Relaxed structures: Hf2CN

Biaxial strain was applied to Hf2CN in the (100) plane. Positive strain is tensile. Indices refer to the conventional cell of the ordered crystal (P4/mmm). On the cubic axes of the simpler crystal in which C and N aren't told apart, (100) is of the type {110}. The atoms and the rest of the lattice relaxed, so that the only stress is the imposed one.

Hf2CN (P4/mmm), +1% biaxial strain in the (100) plane, relaxed in PBE (VASP):
{"group": "Pmmm", "cell": {"a": 3.231, "b": 3.279, "c": 4.635}, "sites": [["C", "1f", 0.5, 0.5, 0], ["Hf", "1a", 0, 0, 0], ["Hf", "1h", 0.5, 0.5, 0.5], ["N", "1c", 0, 0, 0.5]]}

Hf2CN (P4/mmm), +2% biaxial strain in the (100) plane, relaxed in PBE (VASP):
{"group": "Pmmm", "cell": {"a": 3.215, "b": 3.312, "c": 4.681}, "sites": [["C", "1f", 0.5, 0.5, 0], ["Hf", "1a", 0, 0, 0], ["Hf", "1h", 0.5, 0.5, 0.5], ["N", "1c", 0, 0, 0.5]]}

Hf2CN (P4/mmm), +3% biaxial strain in the (100) plane, relaxed in PBE (VASP):
{"group": "Pmmm", "cell": {"a": 3.2, "b": 3.344, "c": 4.727}, "sites": [["C", "1f", 0.5, 0.5, 0], ["Hf", "1a", 0, 0, 0], ["Hf", "1h", 0.5, 0.5, 0.5], ["N", "1c", 0, 0, 0.5]]}

Hf2CN (P4/mmm), +3% biaxial strain in the (100) plane, other dimensions held, relaxed in PBE (VASP):
{"group": "Pmmm", "cell": {"a": 3.247, "b": 3.344, "c": 4.727}, "sites": [["C", "1f", 0.5, 0.5, 0], ["Hf", "1a", 0, 0, 0], ["Hf", "1h", 0.5, 0.5, 0.5], ["N", "1c", 0, 0, 0.5]]}
